Co2NiZnN (P4/mmm)

Co2NiZnN was built from Fe2NiZnN (P4/mmm) by replacing Fe by Co.

We optimised the atoms and lattice with plane-wave r2SCAN in our DFT code, keeping the symmetry. For comparison we relaxed it with the hybrid HSE06 (our DFT code), PBEsol (our DFT code) and the machine-learned potential PET-OMat-S.

Computing times, on virtual CPUs of a shared AMD EPYC server
Method | k-points | One run
r2SCAN (our DFT code) | 10×10×9 | 62 s on 1 CPU
r2SCAN (VASP) | 10×10×9 | not given
PBEsol (our DFT code) | 10×10×9 | 43 s on 1 CPU
r2SCAN+SOC (VASP) | 10×10×9 | not given
SCAN (VASP) | 10×10×9 | not given
r2SCAN-L (VASP) | 10×10×9 | not given
HSE06 (our DFT code) | 8×8×7 | 82 s on 6 CPUs
PET-OMat-S | n/a | under 1 s on 1 CPU
PBEsol+DMFT (w2dynamics) | 16×16×16 | not given
One run is the wall time to compute the 5-atom cell from scratch, at fixed geometry with those k-points, plus any analysis of its bands, orbitals and charges, which differs between methods. DMFT's k-points and times are for primitive cells, which can have fewer atoms, and one run covers its bands and all the iterations of its loop.

r2SCAN tends to overstate a metal's moments. HSE06 tends to make a metal's bands too wide and its moments too large, so a GGA is often nearer to measurement. The density of states is a broadened average over interpolated bands, and can be 20% or more from the value at the Fermi level itself. The spins were started parallel, and another order may lie lower.

The crystal is tetragonal (P4/mmm). Its primitive cell in POSCAR format:
Co2NiZnN
1.0
3.7296 0 0
0 3.7296 0
0 0 3.7396
N Co Ni Zn
1 2 1 1
Direct
0 0 0.5
0 0.5 0.5
0.5 0 0.5
0 0 0
0.5 0.5 0

Property | r2SCAN | HSE06 | PBEsol | PET-OMat-S
Formation energy (eV/atom) | −0.100 | −0.162 | −0.181 | −0.138
Spin moment per atom (μB) | 0.62 | 0.63 | 0.25 | n/a
Volume per atom (Å³) | 10.40 | 10.86 | 10.04 | 10.54
Bulk modulus (GPa) | n/a | 168 | 225 | 185
Density of states at E_F (states/eV per atom) | 0.44 | 0.15 | 0.93 | n/a
Shear modulus (GPa) | n/a | 72 | 88 | 85
Debye temperature from elasticity (K) | n/a | 456 | 498 | 491
Highest phonon at Γ (cm⁻¹) | 651 | 649 | 624 | 601

It has no band gap in r2SCAN, and the states at the Fermi level are mainly Co d. It has none in HSE06 either. The hybrid HISS in our DFT code has no result, as its electronic state failed the program's own checks. The hybrid HSE06 in the program VASP has no result, as it failed a test of convergence. Dynamical mean-field theory (PBEsol+DMFT in w2dynamics; U = 8.1 eV and J = 0.88 eV on Co d; U = 8.9 eV and J = 0.93 eV on Ni d; a static U of 6 eV on N p) describes the paramagnet at 600 K. Such results depend on U and J, and some true Mott insulators stay metals. The paramagnet is a Fermi liquid. It has a mass enhancement of 2.5 and unscreened d moments of up to 0.7 μB.

At 0 K, r2SCAN finds no imaginary vibration at the zone centre.